Computed properties of La2Co4Sb3As (Amm2)

La2Co4Sb3As was derived from LaCo2As2 (I4/mmm) by replacing 75% of the As by Sb in an ordered pattern.

How was it computed?
We optimised the atoms and lattice with plane-wave r2SCAN, keeping the symmetry. For comparison we relaxed it with the hybrid HSE06 and PBEsol.

Computing times, on virtual CPUs of a shared AMD EPYC server
Method | k-points | One run
r2SCAN | 5×6×6 | 4.3 min on 1 CPU
PBEsol | 5×6×6 | 2.3 min on 1 CPU
r2SCAN+rVV10 | 5×6×6 | 77 s on 2 CPUs
HSE06 | 5×6×6 | 3.7 min on 16 CPUs
PBEsol+DMFT (w2dynamics) | 6×6×6 | not given
One run is the wall time to compute the 10-atom cell from scratch, at fixed geometry with those k-points, plus any analysis of its bands, orbitals and charges, which differs between methods. DMFT's k-points and times are for primitive cells, which can have fewer atoms, and one run covers its bands and all the iterations of its loop.

r2SCAN tends to overstate a metal's moments. HSE06 tends to make a metal's bands too wide and its moments too large, so a GGA is often nearer to measurement. Bulk La2Co4Sb3As was computed with parallel spins. At its relaxed geometry under PBEsol, one antiparallel start ends within 15 meV per magnetic atom, so the true order is left open. That test may not hold for r2SCAN, which finds much larger moments.

Where are the atoms?
data_La2Co4Sb3As
_symmetry_space_group_name_H-M 'Amm2'
_symmetry_Int_Tables_number 38
_cell_length_a 6.1
_cell_length_b 6.093
_cell_length_c 10.58
_cell_angle_alpha 90
_cell_angle_beta 90
_cell_angle_gamma 90
loop_
_atom_site_label
_atom_site_fract_x
_atom_site_fract_y
_atom_site_fract_z
Co1 0.2649 0.2625 0.2557
Sb1 0 0 0.6386
Sb2 0.5 0 0.134
As1 0.5 0 0.86
Sb3 0 0 0.3556
La1 0 0 0.9939
La2 0.5 0 0.4949

What is known of its stability?
At 0 K, r2SCAN finds no imaginary vibration at the zone centre. Its r2SCAN energy of mixing from LaCo2As2 and LaCo2Sb2 in the I4/mmm structure is +6 meV/atom.

What does the calculation predict?
Formation energy (eV/atom): r2SCAN gives −0.565, PBEsol gives −0.582
Spin moment per atom (μB): r2SCAN gives 0.39, HSE06 gives 0.75, PBEsol gives 0.33
Volume per atom (Å³): r2SCAN gives 19.66, PBEsol gives 18.97
Bulk modulus (GPa): PBEsol gives 111

It has no band gap in r2SCAN. It has none in HSE06 either. The machine-learned potential SevenNet-0 disagrees on the bulk modulus, giving 76 GPa. Dynamical mean-field theory (PBEsol+DMFT in w2dynamics; U = 7.3 eV and J = 0.88 eV on Co d; a static U of 2 eV on As p and 2 eV on Sb p; no 4f states) describes the paramagnet at 600 K. Such results depend on U and J, and some true Mott insulators stay metals. The paramagnet is a Fermi liquid. It has a mass enhancement of 1.9 and no large unscreened d moment.